Relaxed structures: HfWSiGe

In HfWSiGe, every Ge atom was replaced by C or Pd. Each began in the structure of HfWSiGe, and the atoms and the lattice relaxed within its symmetry.

HfWSiPd (Pmmm), held on the lattice of HfWSiGe, relaxed in PBE:
{"group": "Pmmm", "cell": {"a": 3.432, "b": 4.063, "c": 4.76}, "sites": [["Hf", "1a", 0, 0, 0], ["Pd", "1f", 0.5, 0.5, 0], ["Si", "1g", 0, 0.5, 0.5], ["W", "1d", 0.5, 0, 0.5]]}
